Relaxed structures: MgSnSSe

In MgSnSSe, one Mg atom in 7 was replaced by Al, Cu or Ag. All runs used one cell of 28 atoms, in which the atoms and the lattice relaxed.

Al substituting for Mg in MgSnSSe (R3m), 1 in 7, relaxed in LDA (VASP):
{"group": "R3", "cell": {"a": 10.292, "c": 19.69}, "sites": [["Al", "3a", 0, 0, 0.0049], ["Mg", "9b", 0.0481, 0.2381, 0.6725], ["Mg", "9b", 0.1438, 0.7152, 0.0052], ["S", "3a", 0, 0, 0.7399], ["S", "9b", 0.0479, 0.2382, 0.4047], ["S", "9b", 0.1532, 0.7097, 0.735], ["Se", "3a", 0, 0, 0.2579], ["Se", "9b", 0.0429, 0.228, 0.926], ["Se", "9b", 0.1431, 0.7149, 0.2595], ["Sn", "3a", 0, 0, 0.4984], ["Sn", "9b", 0.045, 0.2381, 0.1648], ["Sn", "9b", 0.1402, 0.7119, 0.4984]]}

Cu substituting for Mg in MgSnSSe (R3m), 1 in 7, relaxed in LDA (VASP):
{"group": "R3", "cell": {"a": 10.303, "c": 19.52}, "sites": [["Cu", "3a", 0, 0, 0.05], ["Mg", "9b", 0.047, 0.2395, 0.6705], ["Mg", "9b", 0.1411, 0.7169, 0.0044], ["S", "3a", 0, 0, 0.7374], ["S", "9b", 0.0466, 0.2361, 0.4029], ["S", "9b", 0.1464, 0.7192, 0.7347], ["Se", "3a", 0, 0, 0.2572], ["Se", "9b", 0.0475, 0.2386, 0.921], ["Se", "9b", 0.143, 0.7138, 0.257], ["Sn", "3a", 0, 0, 0.4953], ["Sn", "9b", 0.0417, 0.2378, 0.1656], ["Sn", "9b", 0.1407, 0.7105, 0.4971]]}

Ag substituting for Mg in MgSnSSe (R3m), 1 in 7, relaxed in LDA (VASP):
{"group": "R3", "cell": {"a": 10.366, "c": 19.369}, "sites": [["Ag", "3a", 0, 0, 0.0121], ["Mg", "9b", 0.0478, 0.2388, 0.6709], ["Mg", "9b", 0.1415, 0.7143, 0.0055], ["S", "3a", 0, 0, 0.7368], ["S", "9b", 0.0478, 0.2386, 0.4048], ["S", "9b", 0.1355, 0.7192, 0.7402], ["Se", "3a", 0, 0, 0.2585], ["Se", "9b", 0.0511, 0.2419, 0.925], ["Se", "9b", 0.1429, 0.7144, 0.2566], ["Sn", "3a", 0, 0, 0.4968], ["Sn", "9b", 0.042, 0.2367, 0.1657], ["Sn", "9b", 0.1412, 0.7112, 0.4967]]}
